Sr4NiPtZn2N2 (I4/mmm)

Sr4NiPtZn2N2 was derived from Sr2NiZnN (P4/mmm) by replacing 50% of the Ni by Pt in an ordered pattern.

Method
Our DFT code relaxed the cell in r2SCAN, with our DFT code's soft PAW datasets, plane waves to 500 eV, Gaussian smearing of 0.1 eV. A copy was also relaxed with the hybrid HSE06 (our DFT code) and PBEsol (our DFT code).

Computing times, on virtual CPUs of a shared AMD EPYC server
Method | k-points | One run
r2SCAN (our DFT code) | 6×6×6 | 68 s on 1 CPU
PBEsol (our DFT code) | 6×6×6 | 41 s on 1 CPU
MS-B86bl (VASP) | 6×6×6 | not given
r2SCAN (our DFT code, second run) | 6×6×6 | 41 s on 1 CPU
HSE06 (our DFT code) | 6×6×6 | 49 s on 8 CPUs
PBEsol+DMFT (w2dynamics) | 6×6×6 | not given
One run is the wall time to compute the 10-atom cell from scratch, at fixed geometry with those k-points, plus any analysis of its bands, orbitals and charges, which differs between methods. DMFT's k-points and times are for primitive cells, which can have fewer atoms, and one run covers its bands and all the iterations of its loop.

The properties listed below are for a state with no moment on Ni. HSE06 tends to make a metal's bands too wide and its moments too large, so a GGA is often nearer to measurement. The density of states is a broadened average over interpolated bands, and can be 20% or more from the value at the Fermi level itself.

Properties
Property | r2SCAN | HSE06 | PBEsol
Formation energy (eV/atom) | −0.453 | −0.324 | −0.435
Volume per atom (Å³) | 21.81 | 21.92 | 21.16
Bulk modulus (GPa) | n/a | 60 | 65
Density of states within 0.4 eV of E_F (states/eV per atom) | 0.65 | 0.56 | 0.64
Shear modulus (GPa) | n/a | 28 | 32
Debye temperature from elasticity (K) | n/a | 261 | 280

It has no band gap in r2SCAN. It has none in HSE06 either. Dynamical mean-field theory (PBEsol+DMFT in w2dynamics; U = 8.9 eV and J = 0.93 eV on Ni d; a static U of 6 eV on N p) describes the paramagnet at 600 K. Such results depend on U and J, and some true Mott insulators stay metals. The paramagnet is a Fermi liquid. It has a mass enhancement of 1.0 and no large unscreened d moment.

Stability
At 0 K, r2SCAN finds no imaginary vibration at the zone centre, though local-orbital WC in the program SIESTA finds it unstable, with imaginary vibration at the zone centre (down to 40i cm⁻¹). Its r2SCAN energy of mixing from Sr2NiZnN and Sr2PtZnN in the P4/mmm structure is −9 meV/atom.

Structure
The crystal is tetragonal (I4/mmm). Its primitive cell in fractional coordinates:
a, b, c = 6.569, 6.569, 6.569 Å; α, β, γ = 71.33°, 111.09°, 71.33°
N 0.263 0 0.263
N 0.737 0 0.737
Pt 0 0 0
Ni 0.5 0 0.5
Zn 0 0.5 0.5
Zn 0.5 0.5 0
Sr 0 0.5 0
Sr 0.5 0.5 0.5
Sr 0.5 0 0
Sr 0 0 0.5